Crystal record: Pr4Co5P5 (Cmcm)

The starting structure is that of Sr4Pd5P5 (Cmcm), with Sr replaced by Pr, and Pd replaced by Co.

Method
VASP relaxed the atoms and the lattice in PBE, with PBE PAW potentials (P, Co, Pr_3), a 520 eV cutoff, Gaussian smearing of 0.1 eV and 7×3×7 k-points along the computed cell's own vectors. The spins are collinear and spin–orbit coupling is left out, so no moment has an orbital part. An atom's moment is the part within a sphere round it, so the atoms' moments needn't add up to the cell's. In a test, a search of spin orders like the one below ended with antiparallel spins for three in four known antiferromagnets, and with parallel ones for seven in eight ferromagnets.

Computing times, on virtual CPUs of a shared Intel Xeon server
Method | k-points | Work | Runs | Total CPU time
PBE (VASP) | 7×3×7 | 1 cell of 28 atoms, relaxed | 4 | 33 h
A total includes any relaxation, mostly from another method's geometry, and further runs for band edges, spin states, other properties or references, whose cells and meshes can differ.

The 4f electrons of Pr are frozen in the core, as in Pr³⁺, so no computed moment includes theirs. By Hund's rules the free ion has 3.2 μB, from spin and orbit together, and a crystal's field can lower that. The PBE formation energy is against the pure elements, each relaxed by the same method, and has no fitted corrections. In a test on known compounds, such values lay typically 0.05 eV per atom from measured enthalpies, and over 0.18 in one case of ten. It doesn't show whether the crystal is stable against other compounds.

Structure
The crystal is orthorhombic, Cmcm (No. 63), with a = 3.909 Å, b = 30.483 Å, c = 8.071 Å. These and the sites are of the conventional cell, and the computed one has 28 atoms.

Element | Site | Position | Spin moment in PBE, without the 4f electrons of Pr (μB)
P | 4c | 0, 0.2653, 1/4 | 0.00
P | 4c | 0, 0.0435, 1/4 | 0.00
P | 4c | 0, 0.0439, 3/4 | 0.00
P | 4c | 0, 0.3492, 1/4 | 0.00
P | 4c | 0, 0.6567, 1/4 | 0.00
Co | 4c | 0, 0.7331, 1/4 | −0.01
Co | 4a | 0, 0, 0 | 0.12
Co | 4c | 0, 0.1180, 3/4 | −0.02
Co | 4c | 0, 0.1179, 1/4 | −0.08
Co | 4c | 0, 0.4998, 1/4 | 0.14
Pr | 8f | 0, 0.1933, 0.0004 | 0.00
Pr | 8f | 0, 0.5782, 0.0029 | 0.00

Results
Net spin moment of the 28-atom cell, without the 4f electrons of Pr: PBE gives 0.29 μB
Formation energy: PBE gives −0.932 eV/atom
Volume: PBE gives 17.18 Å³ per atom

In PBE the state given has antiparallel spins that don't cancel, and no gap or one of under 0.1 eV. Its spins started with sizes of 2.5 μB on Co. The crystal was first relaxed from a start with parallel spins, and two other patterns of signs were then tried at that geometry. The first state is the one given. The nearest other had no atom with a moment of 0.1 μB or more, with a net moment of 0.05 μB for this cell, and lay within 1 meV per atom of Co of it, above or below. So small a difference leaves the true order open. The relaxation kept the symmetry of the atoms and their starting spins. Any distortions of under 0.02 Å were then averaged out.